CuAl5 (Pmmn)

The starting structure is that of Al (P6_3/mmc), with 1/6 of the Al replaced by Cu in one ordered arrangement.

VASP relaxed the cell in r2SCAN, with PBE PAW potentials (Al, Cu), a 500 eV cutoff, Gaussian smearing of 0.1 eV. A copy was also relaxed with the machine-learned potential PET-OMat-S.

Computing times, on virtual CPUs of a shared server
Method | k-points | One run
r2SCAN (VASP) | 12×3×7 | not given
r2SCAN (GPAW) | 12×3×7 | 4.2 min on 8 CPUs
LAK (VASP) | 12×3×7 | not given
PET-OMat-S | n/a | under 1 s on 1 CPU
One run is the wall time to compute the 12-atom cell from scratch, at fixed geometry with those k-points, plus any analysis of its bands, orbitals and charges, which differs between methods.

A machine-learned potential finds that this structure, once disturbed, distorts and gains at least 37 meV per atom. The density of states is a broadened average over interpolated bands, and can be 20% or more from the value at the Fermi level itself. The k-mesh alone can make changes of about 3% in the density of states, so its trend here is hardly resolved.

Orthorhombic, Pmmn (No. 59, origin choice 1), with a = 2.836 Å, b = 13.784 Å, c = 4.643 Å
Al 4e (0, 0.3418, 0.095), 2b (0, 1/2, 0.464), 4e (0, 0.1669, 0.400)
Cu 2a (0, 0, 0.051)

At 0 K, PET-OMat-S finds it unstable, with imaginary vibration at the zone centre (down to 29i cm⁻¹).

Formation energy (eV/atom): r2SCAN gives 0.019, PET-OMat-S gives 0.002
Volume per atom (Å³): r2SCAN gives 15.12, PET-OMat-S gives 15.72
Density of states within 0.4 eV of E_F (states/eV per atom): r2SCAN gives 0.37

It has no band gap in r2SCAN.